Relaxed structures: ScPd5Al4

In ScPd5Al4, one Sc atom in 4 was replaced by Lu or W. All runs used one cell of 40 atoms, in which the atoms and the lattice relaxed.

ScPd5Al4 (P4/mmm), relaxed in r2SCAN:
{"group": "P4/mmm", "cell": {"a": 3.056, "c": 15.943}, "sites": [["Al", "2g", 0, 0, 0.2121], ["Al", "2g", 0, 0, 0.4047], ["Pd", "1d", 0.5, 0.5, 0.5], ["Pd", "2h", 0.5, 0.5, 0.1205], ["Pd", "2h", 0.5, 0.5, 0.3095], ["Sc", "1a", 0, 0, 0]]}

ScPd5Al4 (P4/mmm), relaxed in PBEsol:
{"group": "P4/mmm", "cell": {"a": 3.043, "c": 15.875}, "sites": [["Al", "2g", 0, 0, 0.2114], ["Al", "2g", 0, 0, 0.4044], ["Pd", "1d", 0.5, 0.5, 0.5], ["Pd", "2h", 0.5, 0.5, 0.1196], ["Pd", "2h", 0.5, 0.5, 0.309], ["Sc", "1a", 0, 0, 0]]}

Lu substituting for Sc in ScPd5Al4 (P4/mmm), 1 in 4, relaxed in r2SCAN:
{"group": "I4/mmm", "cell": {"a": 6.126, "c": 31.928}, "sites": [["Al", "4e", 0, 0, 0.1067], ["Al", "4e", 0, 0, 0.2026], ["Al", "4e", 0, 0, 0.2974], ["Al", "4e", 0, 0, 0.3929], ["Al", "8g", 0, 0.5, 0.1066], ["Al", "8g", 0, 0.5, 0.2025], ["Lu", "2a", 0, 0, 0], ["Pd", "8f", 0.25, 0.25, 0.25], ["Pd", "16m", 0.2482, 0.2482, 0.4388], ["Pd", "16m", 0.2499, 0.2499, 0.1552], ["Sc", "2b", 0, 0, 0.5], ["Sc", "4c", 0, 0.5, 0]]}

Lu substituting for Sc in ScPd5Al4 (P4/mmm), 1 in 4, relaxed in PBEsol:
{"group": "I4/mmm", "cell": {"a": 6.1, "c": 31.805}, "sites": [["Al", "4e", 0, 0, 0.1063], ["Al", "4e", 0, 0, 0.2025], ["Al", "4e", 0, 0, 0.2975], ["Al", "4e", 0, 0, 0.3932], ["Al", "8g", 0, 0.5, 0.1062], ["Al", "8g", 0, 0.5, 0.2024], ["Lu", "2a", 0, 0, 0], ["Pd", "8f", 0.25, 0.25, 0.25], ["Pd", "16m", 0.248, 0.248, 0.4392], ["Pd", "16m", 0.2498, 0.2498, 0.155], ["Sc", "2b", 0, 0, 0.5], ["Sc", "4c", 0, 0.5, 0]]}

W substituting for Sc in ScPd5Al4 (P4/mmm), 1 in 4, relaxed in r2SCAN:
{"group": "I4/mmm", "cell": {"a": 6.032, "c": 32.386}, "sites": [["Al", "4e", 0, 0, 0.106], ["Al", "4e", 0, 0, 0.202], ["Al", "4e", 0, 0, 0.2979], ["Al", "4e", 0, 0, 0.3952], ["Al", "8g", 0, 0.5, 0.1055], ["Al", "8g", 0, 0.5, 0.2021], ["Pd", "8f", 0.25, 0.25, 0.25], ["Pd", "16m", 0.2468, 0.2468, 0.0599], ["Pd", "16m", 0.2496, 0.2496, 0.346], ["Sc", "2b", 0, 0, 0.5], ["Sc", "4c", 0, 0.5, 0], ["W", "2a", 0, 0, 0]]}

W substituting for Sc in ScPd5Al4 (P4/mmm), 1 in 4, relaxed in PBEsol:
{"group": "I4/mmm", "cell": {"a": 6.005, "c": 32.289}, "sites": [["Al", "4e", 0, 0, 0.1057], ["Al", "4e", 0, 0, 0.2019], ["Al", "4e", 0, 0, 0.2981], ["Al", "4e", 0, 0, 0.3956], ["Al", "8g", 0, 0.5, 0.1051], ["Al", "8g", 0, 0.5, 0.202], ["Pd", "8f", 0.25, 0.25, 0.25], ["Pd", "16m", 0.2466, 0.2466, 0.0594], ["Pd", "16m", 0.2496, 0.2496, 0.3462], ["Sc", "2b", 0, 0, 0.5], ["Sc", "4c", 0, 0.5, 0], ["W", "2a", 0, 0, 0]]}
